Crystal record: ScSr2VO6 (P4/mmm)

ScSr2VO6 was built from ScPb2VO6 (P4/mmm; itself made from PbZrO3 by substitution) by replacing Pb by Sr.

How was it computed?
PBE: plane-wave DFT (Quantum ESPRESSO), gave the structure
PBEsol+U: plane-wave DFT (VASP; U = 3.1 eV on V d), relaxed for itself
PET-OMat-S: machine-learned potential, relaxed for itself

Computing times, on virtual CPUs of a shared server
Method | k-points | One run
PBE (Quantum ESPRESSO) | 8×8×4 | 2.7 min on 8 CPUs
PBEsol+U (VASP) | 8×8×4 | not given
r2SCAN (VASP) | 8×8×4 | not given
PET-OMat-S | n/a | under 1 s on 1 CPU
One run is the wall time to compute the 10-atom cell from scratch, at fixed geometry with those k-points, plus any analysis of its bands, orbitals and charges, which differs between methods.

A machine-learned potential finds that this structure, once disturbed, distorts and gains at least 75 meV per atom. The density of states is a broadened average over interpolated bands, and can be 20% or more from the value at the Fermi level itself.

Where are the atoms?
data_ScSr2VO6
_symmetry_space_group_name_H-M 'P4/mmm'
_symmetry_Int_Tables_number 123
_cell_length_a 4.001
_cell_length_b 4.001
_cell_length_c 7.895
_cell_angle_alpha 90
_cell_angle_beta 90
_cell_angle_gamma 90
loop_
_atom_site_label
_atom_site_fract_x
_atom_site_fract_y
_atom_site_fract_z
O1 0 0 0.2271
O2 0 0.5 0
O3 0 0.5 0.5
Sc1 0 0 0.5
V1 0 0 0
Sr1 0.5 0.5 0.2582

What does the calculation predict?
Formation energy (eV/atom): PBE gives −2.868
Volume per atom (Å³): PBE gives 12.64, PBEsol+U gives 12.36, PET-OMat-S gives 12.84
Bulk modulus (GPa): PET-OMat-S gives 141
Density of states at E_F (states/eV per atom): PBE gives 0.11, PBEsol+U gives 0.11

It has no band gap in PBE, and the states at the Fermi level are mainly O p and V d.

What is known of its stability?
At 0 K, PET-OMat-S finds it unstable, with imaginary vibration at the zone centre (down to 374i cm⁻¹).